CaLa2RhO6 (R-3)

CaLa2RhO6 was derived from CaLa2CoO6 (R-3) by replacing Co by Rh.

Method
Structure relaxed by PBEsol in our DFT code. Relaxed separately: the machine-learned potential MACE-MPA-0.

Computing times, on virtual CPUs of a shared AMD EPYC server
Method | k-points | One run
PBEsol (our DFT code) | 8×8×8 | 81 s on 1 CPU
r2SCAN (our DFT code) | 8×8×8 | 88 s on 1 CPU
HSE12 (VASP) | 4×4×4 | not given
MACE-MPA-0 | n/a | under 1 s on 1 CPU
PBEsol+DMFT (w2dynamics) | 8×8×8 | not given
One run is the wall time to compute the 10-atom cell from scratch, at fixed geometry with those k-points, plus any analysis of its bands, orbitals and charges, which differs between methods. DMFT's k-points and times are for primitive cells, which can have fewer atoms, and one run covers its bands and all the iterations of its loop.

PBEsol often misses the gap of magnetic compounds like this one. The density of states is a broadened average over interpolated bands, and can be 20% or more from the value at the Fermi level itself. Bulk CaLa2RhO6 was computed with parallel spins. At its relaxed geometry under PBEsol, the lower of two antiparallel starts ends about 20 meV per magnetic atom higher, and no other order was tried.

Structure
The crystal is trigonal (R-3). Its primitive cell in fractional coordinates:
a, b, c = 5.617, 5.617, 5.617 Å; α, β, γ = 62.98°, 62.98°, 62.98°
O 0.2839 0.636 0.8327
O 0.7161 0.364 0.1673
O 0.8327 0.2839 0.636
O 0.1673 0.7161 0.364
O 0.636 0.8327 0.2839
O 0.364 0.1673 0.7161
Ca 0 0 0
Rh 0.5 0.5 0.5
La 0.2628 0.2628 0.2628
La 0.7372 0.7372 0.7372

Stability
At 0 K, PBEsol finds no imaginary vibration at the zone centre, though r2SCAN in our DFT code finds it unstable, with imaginary vibration at the zone centre (down to 971i cm⁻¹).

Properties
Property | PBEsol | MACE-MPA-0
Formation energy (eV/atom) | −2.607 | n/a
Spin moment per atom (μB) | 0.10 | n/a
Volume per atom (Å³) | 13.36 | 14.00
Bulk modulus (GPa) | 122 | 105
Density of states at E_F (states/eV per atom) | 0.53 | n/a
Shear modulus (GPa) | 44 | 38

It has no band gap in PBEsol, and the states at the Fermi level are mainly Rh d and O p. The hybrid HSE06 in our DFT code has no result, as its electronic state failed the program's own checks. Dynamical mean-field theory (PBEsol+DMFT in w2dynamics; U = 4.5 eV and J = 0.67 eV on Rh d; a static U of 8 eV on O p; no 4f states) describes the paramagnet at 600 K. Such results depend on U and J, and a gap is typically 0.6 eV off. The paramagnet is an insulator, whose states are 62% Rh d just below the gap and 74% just above. It has a gap of about 0.4 eV and unscreened d moments of up to 0.8 μB.